Al4Se3S (P-6m2)

This crystal was modelled from In4Se3S (P3m1; itself made from InSe by substitution) by rearranging the S and Se atoms into a pattern of space group P-6m2, then replacing In by Al.

VASP relaxed the cell in PBE+D3(BJ), with PBE PAW potentials (Al, S, Se), a 450 eV cutoff, Gaussian smearing of 0.02 eV. That geometry also served for the hybrid HSE06@PBE (GPAW).

Computing times, on virtual CPUs of a shared server
Method | k-points | One run
PBE+D3(BJ) (VASP) | 8×8×1 | not given
r2SCAN+rVV10 (VASP) | 8×8×1 | not given
HSE06@PBE (GPAW) | 5×5×1 | 1.9 min on 4 CPUs
One run is the wall time to compute the 16-atom cell from scratch, at fixed geometry with those k-points, plus any analysis of its bands, orbitals and charges, which differs between methods.

The HSE06@PBE k-mesh misses a band edge, which was reached by a step of 0.14 eV along the PBE+D3(BJ) bands. The formation energy's elemental references include the S8 molecule.

The crystal is hexagonal (P-6m2). Its primitive cell in POSCAR format:
Al4Se3S
1.0
-1.8421 3.1906 0
-1.8421 -3.1906 0
0 0 32.2566
Se S Al
6 2 8
Direct
0 0 0.0804
0 0 0.5726
0 0 0.419
0 0 0.9269
0.6667 0.3333 0.6729
0.6667 0.3333 0.8265
0.6667 0.3333 0.1789
0.6667 0.3333 0.3206
0.3333 0.6667 0.2099
0.3333 0.6667 0.71
0.3333 0.6667 0.2895
0.3333 0.6667 0.7895
0.6667 0.3333 0.0434
0.6667 0.3333 0.5355
0.6667 0.3333 0.456
0.6667 0.3333 0.964

At 0 K, the machine-learned potential PET-MAD-S 1.6+D3(BJ) finds no imaginary vibration in a supercell of 64 atoms.

Property | Method and value
Band gap (eV) | PBE+D3(BJ) gives 1.15, HSE06@PBE gives 1.87
Formation energy (eV/atom) | PBE+D3(BJ) gives −0.713
Volume per atom (Å³) | PBE+D3(BJ) gives 23.70

In PBE+D3(BJ) the gap is indirect.